Trigonal CoIrF6 from first principles

This crystal was built from CoIrF6 (R-3) by rearranging the Co and Ir atoms into a pattern of space group P3.

PBEsol: plane-wave DFT (Quantum ESPRESSO), gave the structure
PET-OMat-S: machine-learned potential, relaxed for itself

Computing times, on virtual CPUs of a shared AMD EPYC server
Method | k-points | One run
PBEsol (Quantum ESPRESSO) | 7×7×2 | 8.5 min on 16 CPUs
PET-OMat-S | n/a | under 1 s on 1 CPU
One run is the wall time to compute the 24-atom cell from scratch, at fixed geometry with those k-points, plus any analysis of its bands, orbitals and charges, which differs between methods.

PBEsol often misses the gap of magnetic compounds like this one. The spins were started parallel, and another order may lie lower.

data_CoIrF6
_symmetry_space_group_name_H-M 'P3'
_symmetry_Int_Tables_number 143
_cell_length_a 4.912
_cell_length_b 4.912
_cell_length_c 13.487
_cell_angle_alpha 90
_cell_angle_beta 90
_cell_angle_gamma 120
loop_
_atom_site_label
_atom_site_fract_x
_atom_site_fract_y
_atom_site_fract_z
F1 0.039 0.3464 0.4213
F2 0.3327 0.0052 0.7435
F3 0.0003 0.3571 0.0846
F4 0.0141 0.6597 0.577
F5 0.3135 0.3329 0.9153
F6 0.3313 0.3058 0.2552
Co1 0.3333 0.6667 0
Co2 0 0 0.3439
Ir1 0.6667 0.3333 0.6571
Co3 0.3333 0.6667 0.4974
Ir2 0 0 0.8298
Ir3 0.6667 0.3333 0.1704

At 0 K, PET-OMat-S finds no imaginary vibration at the zone centre. In PBEsol another ordering, of space group R-3, lies 24 meV/atom lower.

Property | Method and value
Formation energy (eV/atom) | PBEsol gives −1.547
Spin moment per atom (μB) | PBEsol gives 0.33
Volume per atom (Å³) | PBEsol gives 11.74, PET-OMat-S gives 13.07
Bulk modulus (GPa) | PET-OMat-S gives 34

It has no band gap in PBEsol, and the states at the Fermi level are mainly Co d and Ir d. In GPAW, PBEsol converged to another spin state. PBEsol+DMFT in the program w2dynamics has no result, as its moments came out too far above those with which the cell was relaxed.